Rb2Ni2Ta4O13 (C2/m)

The starting structure is that of K2Fe2Nb4O13 (C2/m), with Fe replaced by Ni, Nb replaced by Ta, and K replaced by Rb.

Method
VASP relaxed the atoms and the lattice in PBE+U, with PBE PAW potentials (O, Ni_pv, Rb_sv, Ta_pv), a 520 eV cutoff, Gaussian smearing of 0.05 eV, U = 6.2 eV on Ni d and 6×6×3 k-points along the computed cell's own vectors. r2SCAN was run once at that geometry, with no U, from the same starting spins. The spins are collinear and spin–orbit coupling is left out, so no moment has an orbital part. An atom's moment is the part within a sphere round it, so the atoms' moments needn't add up to the cell's. In a test, such moments on V to Ni lay typically 0.2 to 0.4 μB from measured ordered moments. In a test, a search of spin orders like the one below ended with antiparallel spins for three in four known antiferromagnets, and with parallel ones for seven in eight ferromagnets.

Computing times, on virtual CPUs of a shared server
Method | k-points | Work | Runs | Total CPU time
PBE+U (VASP) | 6×6×3 | 1 cell of 21 atoms, relaxed | 3 | 2.1 h
r2SCAN (VASP) | 6×6×3 | 1 cell of 21 atoms, fixed geometry | 1 | 82 min
A total includes any relaxation, mostly from another method's geometry, and further runs for band edges, spin states, other properties or references, whose cells and meshes can differ.

The PBE+U formation energy is against the pure elements, each relaxed by the same method but with no U on Ni. It includes the fitted corrections of Wang et al. (2021) that the Materials Project uses: −0.687 eV for each O and −2.541 eV for each Ni. In a test on known compounds, such values lay typically 0.05 eV per atom from measured enthalpies, and over 0.18 in one case of ten. It doesn't show whether the crystal is stable against other compounds.

Structure
The crystal is monoclinic (C2/m). Its 21-atom cell in extended XYZ format, in Å:
21
Lattice="0 -3.9562 0 -8.1261 1.9781 -0.0065 1.6944 0 -9.3966" pbc="T T T"
O -1.067 -1.978 -5.746
O -5.364 0 -3.657
O 0.847 0 -4.698
O -1.675 -1.978 -8.795
O -4.757 0 -0.608
O -1.988 0 -3.963
O -4.444 -1.978 -5.44
O 0.175 0 -7.478
O -3.975 -1.978 -2.433
O -2.456 0 -6.97
O -6.607 -1.978 -1.925
O -2.007 0 -0.989
O -4.424 -1.978 -8.414
Ni -3.043 -1.978 -6.861
Ni -3.388 0 -2.542
Rb -0.466 -1.978 -2.325
Rb -5.965 0 -7.078
Ta -5.276 -1.978 -0.658
Ta -5.465 -1.978 -3.925
Ta -1.156 0 -8.745
Ta -0.967 0 -5.479

Spin moments in μB, in the same order of atoms:
PBE+U: 0.03 0.03 0.00 0.02 0.02 0.02 0.02 0.00 0.05 0.05 0.00 0.02 0.02 1.80 1.80 0.00 0.00 0.01 0.01 0.01 0.01
r2SCAN: 0.04 0.04 0.00 0.03 0.03 0.04 0.04 0.01 0.08 0.08 0.01 0.04 0.04 1.69 1.69 0.00 0.00 0.01 0.01 0.01 0.01

Results
Property | Method and value
Net spin moment of the 21-atom cell | PBE+U gives 4.00 μB, r2SCAN gives 4.00 μB
Formation energy | PBE+U gives −2.808 eV/atom
Volume | PBE+U gives 14.39 Å³ per atom

In PBE+U the state given has parallel spins, and a gap at the computed k-points. Its spins started with sizes of 3 μB on Ni. The crystal was first relaxed from a start with parallel spins, and one other pattern of signs was then tried at that geometry. The first state is the one given. The other had antiparallel spins that cancel, and lay within 1 meV per atom of Ni of it, above or below. So small a difference leaves the true order open. The relaxation kept the symmetry of the atoms and their starting spins. Any distortions of under 0.02 Å were then averaged out.